Computed properties of BaSrBiTaO6 (R3)

BaSrBiTaO6 was modelled from Ba2BiTaO6 (R-3) by replacing 50% of the Ba by Sr in an ordered pattern.

Our DFT code relaxed the cell in r2SCAN, with our DFT code's soft PAW datasets, plane waves to 500 eV, Gaussian smearing of 0.02 eV. That geometry also served for the hybrid HSE06 (VASP). A copy was also relaxed with PBEsol (our DFT code).

Computing times, on virtual CPUs of a shared AMD EPYC server
Method | k-points | One run
r2SCAN (our DFT code) | 6×6×6 | 79 s on 1 CPU
PBEsol (our DFT code) | 6×6×6 | 53 s on 1 CPU
r2SCAN+D3(BJ)-ATM (our DFT code) | 6×6×6 | 37 s on 1 CPU
HSE06 (VASP) | 3×3×3 | not given
r2SCANh (our DFT code) | 3×3×3 | 73 s on 1 CPU
One run is the wall time to compute the 10-atom cell from scratch, at fixed geometry with those k-points, plus any analysis of its bands, orbitals and charges, which differs between methods.

Spin-orbit coupling is left out of the properties listed below, though the crystal holds Bi. A static permittivity above about 25 can be sensitive to the pseudopotentials for Ba and Ta. Programs then differ by 10 to 40%, and two that agree can share an error.

Property | r2SCAN | HSE06 | PBEsol
Band gap (eV) | 3.04 | 3.74 | 2.59
Formation energy (eV/atom) | −2.757 | n/a | −2.608
Volume per atom (Å³) | 15.37 | n/a | 15.15
Mean static permittivity | 69.2 | n/a | 59.9
Bulk modulus (GPa) | n/a | n/a | 122

In r2SCAN the gap is direct; the valence edge is mainly O p and Bi s; the conduction edge is mainly Bi p and Ta d.

At 0 K, r2SCAN finds no imaginary vibration at the zone centre. Its r2SCAN energy of mixing from Ba2BiTaO6 and Sr2BiTaO6 in the R-3 structure is +5 meV/atom.

The crystal is trigonal (R3). Its primitive cell in POSCAR format:
BaSrBiTaO6
1.0
3.0266 1.7474 4.8452
-3.0266 1.7474 4.8452
0 -3.4948 4.8452
O Sr Ba Ta Bi
6 1 1 1 1
Direct
0.2771 0.6386 0.8098
0.7142 0.3278 0.2054
0.8098 0.2771 0.6386
0.2054 0.7142 0.3278
0.6386 0.8098 0.2771
0.3278 0.2054 0.7142
0.2666 0.2666 0.2666
0.7534 0.7534 0.7534
0.5029 0.5029 0.5029
0.0042 0.0042 0.0042